Relaxed structures: Na2LaBiTe4

In Na2LaBiTe4, one La atom in 4 was replaced by Sr or Zr. All runs used one cell of 32 atoms, in which the atoms and the lattice relaxed.

Na2LaBiTe4 (P2/m), relaxed in PBEsol:
{"group": "P2/m", "cell": {"a": 7.826, "b": 4.515, "c": 7.875, "beta": 109.34}, "sites": [["Bi", "1g", 0.5, 0, 0.5], ["La", "1f", 0, 0.5, 0.5], ["Na", "1a", 0, 0, 0], ["Na", "1e", 0.5, 0.5, 0], ["Te", "2m", 0.253, 0, 0.7424], ["Te", "2n", 0.2597, 0.5, 0.2596]]}

Na2LaBiTe4 (P2/m), relaxed in r2SCAN+D3(BJ)-ATM:
{"group": "P2/m", "cell": {"a": 7.871, "b": 4.542, "c": 7.893, "beta": 109.43}, "sites": [["Bi", "1g", 0.5, 0, 0.5], ["La", "1f", 0, 0.5, 0.5], ["Na", "1a", 0, 0, 0], ["Na", "1e", 0.5, 0.5, 0], ["Te", "2m", 0.2544, 0, 0.745], ["Te", "2n", 0.2592, 0.5, 0.2574]]}

Sr substituting for La in Na2LaBiTe4 (P2/m), 1 in 4, relaxed in r2SCAN:
{"group": "C2/m", "cell": {"a": 15.819, "b": 18.196, "c": 9.238, "beta": 124.93}, "sites": [["Bi", "8j", 0.2468, 0.1244, 0.4989], ["La", "2d", 0, 0.5, 0.5], ["La", "4h", 0, 0.2487, 0.5], ["Na", "2a", 0, 0, 0], ["Na", "2b", 0, 0.5, 0], ["Na", "4g", 0, 0.2519, 0], ["Na", "8j", 0.2498, 0.1246, 0.9999], ["Sr", "2c", 0, 0, 0.5], ["Te", "4i", 0.2453, 0.5, 0.2595], ["Te", "4i", 0.2499, 0, 0.2588], ["Te", "8j", 0.0049, 0.375, 0.2587], ["Te", "8j", 0.0069, 0.1274, 0.2536], ["Te", "8j", 0.2495, 0.248, 0.7402]]}

Sr substituting for La in Na2LaBiTe4 (P2/m), 1 in 4, relaxed in PBEsol:
{"group": "C2/m", "cell": {"a": 15.627, "b": 17.974, "c": 9.132, "beta": 124.92}, "sites": [["Bi", "8j", 0.2475, 0.1245, 0.4992], ["La", "2d", 0, 0.5, 0.5], ["La", "4h", 0, 0.2483, 0.5], ["Na", "2a", 0, 0, 0], ["Na", "2b", 0, 0.5, 0], ["Na", "4g", 0, 0.252, 0], ["Na", "8j", 0.2496, 0.1244, 0.9992], ["Sr", "2c", 0, 0, 0.5], ["Te", "4i", 0.2451, 0.5, 0.2578], ["Te", "4i", 0.25, 0.5, 0.7409], ["Te", "8j", 0.0052, 0.3749, 0.2593], ["Te", "8j", 0.0063, 0.1274, 0.2528], ["Te", "8j", 0.2497, 0.2487, 0.7407]]}

Sr substituting for La in Na2LaBiTe4 (P2/m), 1 in 4, relaxed in r2SCAN+D3(BJ)-ATM:
{"group": "C2/m", "cell": {"a": 15.728, "b": 18.093, "c": 9.154, "beta": 125.07}, "sites": [["Bi", "8j", 0.2469, 0.1244, 0.4991], ["La", "2d", 0, 0.5, 0.5], ["La", "4h", 0, 0.2486, 0.5], ["Na", "2a", 0, 0, 0], ["Na", "2b", 0, 0.5, 0], ["Na", "4g", 0, 0.2518, 0], ["Na", "8j", 0.2497, 0.1245, 0.9994], ["Sr", "2c", 0, 0, 0.5], ["Te", "4i", 0.2447, 0.5, 0.2565], ["Te", "4i", 0.2491, 0, 0.2563], ["Te", "8j", 0.0041, 0.375, 0.256], ["Te", "8j", 0.0058, 0.1272, 0.251], ["Te", "8j", 0.2495, 0.2517, 0.2571]]}

Zr substituting for La in Na2LaBiTe4 (P2/m), 1 in 4, spin-polarized, relaxed in r2SCAN:
{"group": "C2/m", "cell": {"a": 15.721, "b": 18.087, "c": 9.159, "beta": 124.91}, "sites": [["Bi", "8j", 0.2499, 0.3756, 0.4977], ["La", "2d", 0, 0.5, 0.5], ["La", "4h", 0, 0.248, 0.5], ["Na", "2a", 0, 0, 0], ["Na", "2b", 0, 0.5, 0], ["Na", "4g", 0, 0.245, 0], ["Na", "8j", 0.2497, 0.1241, 0.9984], ["Te", "4i", 0.2332, 0, 0.7248], ["Te", "4i", 0.2497, 0, 0.259], ["Te", "8j", 0.0049, 0.3742, 0.2545], ["Te", "8j", 0.0051, 0.1159, 0.2716], ["Te", "8j", 0.2485, 0.2495, 0.2569], ["Zr", "2c", 0, 0, 0.5]]}

Zr substituting for La in Na2LaBiTe4 (P2/m), 1 in 4, spin-polarized, relaxed in PBEsol:
{"group": "C2/m", "cell": {"a": 15.497, "b": 17.938, "c": 9.031, "beta": 124.8}, "sites": [["Bi", "8j", 0.2494, 0.375, 0.4988], ["La", "2d", 0, 0.5, 0.5], ["La", "4h", 0, 0.2472, 0.5], ["Na", "2a", 0, 0, 0], ["Na", "2b", 0, 0.5, 0], ["Na", "4g", 0, 0.2437, 0], ["Na", "8j", 0.2497, 0.3756, 0.0003], ["Te", "4i", 0.2304, 0, 0.7234], ["Te", "4i", 0.2498, 0, 0.2587], ["Te", "8j", 0.0041, 0.1147, 0.271], ["Te", "8j", 0.0048, 0.3737, 0.2546], ["Te", "8j", 0.2485, 0.2492, 0.2567], ["Zr", "2c", 0, 0, 0.5]]}

Zr substituting for La in Na2LaBiTe4 (P2/m), 1 in 4, spin-polarized, relaxed in r2SCAN+D3(BJ)-ATM:
{"group": "C2/m", "cell": {"a": 15.636, "b": 17.985, "c": 9.073, "beta": 125.08}, "sites": [["Bi", "8j", 0.2495, 0.3755, 0.4974], ["La", "2d", 0, 0.5, 0.5], ["La", "4h", 0, 0.248, 0.5], ["Na", "2a", 0, 0, 0], ["Na", "2b", 0, 0.5, 0], ["Na", "4g", 0, 0.244, 0], ["Na", "8j", 0.2495, 0.1241, 0.9984], ["Te", "4i", 0.2344, 0, 0.7277], ["Te", "4i", 0.2488, 0, 0.2564], ["Te", "8j", 0.0039, 0.3741, 0.2515], ["Te", "8j", 0.0043, 0.116, 0.2689], ["Te", "8j", 0.2476, 0.2494, 0.254], ["Zr", "2c", 0, 0, 0.5]]}
